Relaxed structures: Zr3NbSi4C8

One point defect at a time was put into Zr3NbSi4C8: Si vacancy (site 4 of 4); Zr-on-Si antisite (site 4 of 4). The perfect cell has 32 atoms. Its lattice was held, and the atoms relaxed.

Zr3NbSi4C8 (Pm), relaxed in r2SCAN:
{"group": "Pm", "cell": {"a": 5.671, "b": 3.247, "c": 11.011, "beta": 100.33}, "sites": [["C", "1a", 0.1269, 0, 0.5198], ["C", "1a", 0.3894, 0, 0.2622], ["C", "1a", 0.5288, 0, 0.7428], ["C", "1a", 0.9436, 0, 0.9702], ["C", "1b", 0.0418, 0.5, 0.7517], ["C", "1b", 0.4251, 0.5, 0.0145], ["C", "1b", 0.6265, 0.5, 0.522], ["C", "1b", 0.8503, 0.5, 0.2637], ["Nb", "1a", 0.5784, 0, 0.9307], ["Si", "1a", 0.1776, 0, 0.6883], ["Si", "1b", 0.0852, 0.5, 0.9272], ["Si", "1b", 0.5076, 0.5, 0.1932], ["Si", "1b", 0.6874, 0.5, 0.6901], ["Zr", "1a", 0.0113, 0, 0.1729], ["Zr", "1a", 0.7583, 0, 0.424], ["Zr", "1b", 0.2617, 0.5, 0.4266]]}

Zr3NbSi4C8 (Pm), relaxed in PBEsol:
{"group": "Pm", "cell": {"a": 5.631, "b": 3.23, "c": 10.979, "beta": 100.55}, "sites": [["C", "1a", 0.1279, 0, 0.519], ["C", "1a", 0.3879, 0, 0.2634], ["C", "1a", 0.5299, 0, 0.7425], ["C", "1a", 0.943, 0, 0.9699], ["C", "1b", 0.0425, 0.5, 0.7515], ["C", "1b", 0.4273, 0.5, 0.0155], ["C", "1b", 0.626, 0.5, 0.5213], ["C", "1b", 0.8539, 0.5, 0.2669], ["Nb", "1a", 0.5773, 0, 0.9306], ["Si", "1a", 0.1779, 0, 0.6883], ["Si", "1b", 0.0863, 0.5, 0.9273], ["Si", "1b", 0.5076, 0.5, 0.1941], ["Si", "1b", 0.6885, 0.5, 0.6904], ["Zr", "1a", 0.009, 0, 0.1729], ["Zr", "1a", 0.7568, 0, 0.4229], ["Zr", "1b", 0.2582, 0.5, 0.4234]]}

Zr3NbSi4C8 (Pm), relaxed in r2SCAN+SOC:
{"group": "Pm", "cell": {"a": 5.673, "b": 3.247, "c": 11.014, "beta": 100.37}, "sites": [["C", "1a", 0.127, 0, 0.5198], ["C", "1a", 0.3878, 0, 0.2623], ["C", "1a", 0.5295, 0, 0.7428], ["C", "1a", 0.9439, 0, 0.97], ["C", "1b", 0.0424, 0.5, 0.7517], ["C", "1b", 0.4247, 0.5, 0.0146], ["C", "1b", 0.6269, 0.5, 0.5219], ["C", "1b", 0.8482, 0.5, 0.2634], ["Nb", "1a", 0.5789, 0, 0.9309], ["Si", "1a", 0.1781, 0, 0.6884], ["Si", "1b", 0.0859, 0.5, 0.9273], ["Si", "1b", 0.5063, 0.5, 0.1932], ["Si", "1b", 0.6879, 0.5, 0.6901], ["Zr", "1a", 0.0101, 0, 0.1728], ["Zr", "1a", 0.7592, 0, 0.4239], ["Zr", "1b", 0.2632, 0.5, 0.4269]]}

A neutral Si vacancy (site 4 of 4) in Zr3NbSi4C8 (Pm), 32-atom cell, relaxed in r2SCAN:
31
Lattice="0 6.4933 0 5.6519 -3.2466 -0.4699 -2.865 0 -10.6321" pbc="T T T"
C 2.068 0.172 -10.739
C 2.068 3.075 -10.739
Nb 0.209 0.018 -10.304
Nb 0.209 3.229 -10.304
Si -2.577 4.87 -9.789
C 3.492 1.623 -8.408
C 0.516 0.09 -8.204
C 0.516 3.156 -8.204
Si 1.411 -1.623 -7.885
C 3.28 -1.623 -7.633
Si 1.676 1.623 -7.606
Si -1.185 -0.006 -7.253
Si -1.185 3.253 -7.253
C 2.503 -1.623 -6.306
C 2.285 1.623 -5.851
C -0.503 -0.015 -5.555
C -0.503 3.262 -5.555
Zr 0.752 4.87 -4.867
Zr 3.484 0.074 -4.69
Zr 3.484 3.173 -4.69
Zr 0.539 1.623 -4.598
C 1.729 -0.042 -3.164
C 4.368 1.623 -3.19
C 1.729 3.289 -3.164
C 4.362 -1.623 -3.107
Si 2.525 -1.623 -2.423
Si 2.599 1.623 -2.427
Zr 0.022 0.021 -1.642
Zr 0.022 3.225 -1.642
C 2.089 1.623 -0.647
C 1.917 4.87 -0.532

A neutral Si vacancy (site 4 of 4) in Zr3NbSi4C8 (Pm), 32-atom cell, relaxed in PBEsol:
31
Lattice="0 6.4599 0 5.6131 -3.2299 -0.4535 -2.8733 0 -10.5961" pbc="T T T"
C 1.986 0.157 -10.693
C 1.986 3.073 -10.693
Nb 0.13 0.015 -10.261
Nb 0.13 3.215 -10.261
Si -2.619 4.845 -9.764
C 3.411 1.615 -8.363
C 0.461 0.093 -8.17
C 0.461 3.137 -8.17
Si 1.331 -1.615 -7.829
C 3.209 -1.615 -7.578
Si 1.598 1.615 -7.564
Si -1.235 -0.01 -7.22
Si -1.235 3.24 -7.22
C 2.466 -1.615 -6.256
C 2.311 1.615 -5.837
C -0.472 -0.002 -5.548
C -0.472 3.232 -5.548
Zr 0.739 4.845 -4.778
Zr 3.478 0.07 -4.653
Zr 3.478 3.16 -4.653
Zr 0.54 1.615 -4.538
C 1.751 -0.042 -3.16
C 4.391 1.615 -3.194
C 1.751 3.272 -3.16
C 4.387 -1.615 -3.124
Si 2.555 -1.615 -2.416
Si 2.617 1.615 -2.42
Zr 0.08 0.022 -1.624
Zr 0.08 3.208 -1.624
C 2.006 1.615 -0.655
C 1.85 4.845 -0.553

A neutral Si vacancy (site 4 of 4) in Zr3NbSi4C8 (Pm), 32-atom cell, relaxed in r2SCAN+SOC:
31
Lattice="0 6.4935 0 5.6534 -3.2468 -0.468 -2.8695 0 -10.6334" pbc="T T T"
C 2.073 0.172 -10.741
C 2.073 3.075 -10.741
Nb 0.213 0.017 -10.304
Nb 0.213 3.229 -10.304
Si -2.574 4.87 -9.794
C 3.493 1.623 -8.408
C 0.517 0.09 -8.202
C 0.517 3.156 -8.202
Si 1.408 -1.623 -7.88
C 3.277 -1.623 -7.622
Si 1.679 1.623 -7.606
Si -1.184 -0.008 -7.252
Si -1.184 3.255 -7.252
C 2.495 -1.623 -6.3
C 2.284 1.623 -5.849
C -0.506 -0.014 -5.553
C -0.506 3.261 -5.553
Zr 0.732 4.87 -4.855
Zr 3.469 0.073 -4.705
Zr 3.469 3.174 -4.705
Zr 0.532 1.623 -4.599
C 1.727 -0.04 -3.158
C 4.368 1.623 -3.196
C 1.727 3.287 -3.158
C 4.361 -1.623 -3.104
Si 2.523 -1.623 -2.419
Si 2.599 1.623 -2.428
Zr 0.009 0.02 -1.651
Zr 0.009 3.227 -1.651
C 2.11 1.623 -0.643
C 1.928 4.87 -0.527

A neutral Zr-on-Si antisite (site 4 of 4) in Zr3NbSi4C8 (Pm), 32-atom cell, relaxed in r2SCAN:
32
Lattice="0 6.4933 0 5.6519 -3.2466 -0.4699 -2.865 0 -10.6321" pbc="T T T"
C 2.512 0.171 -10.847
C 2.512 3.076 -10.847
Nb 0.664 -0.067 -10.17
Nb 0.664 3.314 -10.17
Zr -2.135 1.623 -9.9
Si -2.114 4.87 -9.909
C 0.857 0.027 -8.126
C 0.857 3.219 -8.126
C -1.903 4.87 -8
C -1.919 1.623 -7.796
Si 1.883 -1.623 -7.643
Si 1.905 1.623 -7.648
Si -0.96 -0.003 -7.354
Si -0.96 3.249 -7.354
C 2.009 -1.623 -5.823
C 2.029 1.623 -5.832
C -0.783 -0.003 -5.545
C -0.783 3.25 -5.545
Zr 3.047 -0.006 -4.872
Zr 3.047 3.253 -4.872
Zr 0.257 1.623 -4.648
Zr 0.243 4.87 -4.642
C 4.04 1.623 -3.295
C 4.014 -1.623 -3.197
C 1.418 0.008 -2.97
C 1.418 3.239 -2.97
Si 2.274 -1.623 -2.282
Si 2.337 1.623 -2.332
Zr -0.492 3.272 -1.881
Zr -0.492 6.468 -1.881
C 2.644 1.623 -0.482
C 2.33 4.87 -0.364

A neutral Zr-on-Si antisite (site 4 of 4) in Zr3NbSi4C8 (Pm), 32-atom cell, relaxed in PBEsol:
32
Lattice="0 6.4599 0 5.6131 -3.2299 -0.4535 -2.8733 0 -10.5961" pbc="T T T"
C 2.48 0.157 -10.781
C 2.48 3.073 -10.781
Nb 0.627 -0.051 -10.133
Nb 0.627 3.281 -10.133
Zr -2.101 1.615 -9.874
Si -2.099 4.845 -9.862
C 0.831 0.024 -8.091
C 0.831 3.206 -8.091
C -1.909 4.845 -7.964
C -1.935 1.615 -7.773
Si 1.843 -1.615 -7.603
Si 1.875 1.615 -7.614
Si -0.976 -0.004 -7.329
Si -0.976 3.234 -7.329
C 1.975 -1.615 -5.785
C 1.989 1.615 -5.793
C -0.795 -0.003 -5.518
C -0.795 3.233 -5.518
Zr 3.003 -0.006 -4.826
Zr 3.003 3.236 -4.826
Zr 0.22 1.615 -4.592
Zr 0.209 4.845 -4.591
C 4.013 1.615 -3.305
C 3.987 -1.615 -3.22
C 1.386 0.008 -2.96
C 1.386 3.222 -2.96
Si 2.25 -1.615 -2.284
Zr 5.104 0.022 -2.321
Si 2.305 1.615 -2.339
Zr 5.104 3.208 -2.321
C 2.67 1.615 -0.496
C 2.35 4.845 -0.372

A neutral Zr-on-Si antisite (site 4 of 4) in Zr3NbSi4C8 (Pm), 32-atom cell, relaxed in r2SCAN+SOC:
32
Lattice="0 6.4935 0 5.6534 -3.2468 -0.468 -2.8695 0 -10.6334" pbc="T T T"
C 2.51 0.169 -10.846
C 2.51 3.078 -10.846
Nb 0.66 -0.065 -10.171
Nb 0.66 3.312 -10.171
Zr -2.135 1.623 -9.901
Si -2.119 4.87 -9.908
C 0.855 0.027 -8.126
C 0.855 3.22 -8.126
C -1.907 4.87 -8
C -1.923 1.623 -7.798
Si 1.881 -1.623 -7.642
Si 1.903 1.623 -7.647
Si -0.963 -0.003 -7.354
Si -0.963 3.249 -7.354
C 2.009 -1.623 -5.822
C 2.028 1.623 -5.831
C -0.785 -0.003 -5.545
C -0.785 3.249 -5.545
Zr 3.046 -0.007 -4.871
Zr 3.046 3.254 -4.871
Zr 0.255 1.623 -4.648
Zr 0.24 4.87 -4.642
C 4.042 1.623 -3.297
C 4.013 -1.623 -3.197
C 1.416 0.008 -2.968
C 1.416 3.239 -2.968
Si 2.337 1.623 -2.334
Si 2.273 4.87 -2.281
Zr -0.495 3.272 -1.882
Zr -0.495 6.469 -1.882
C 2.647 1.623 -0.486
C 2.332 4.87 -0.361
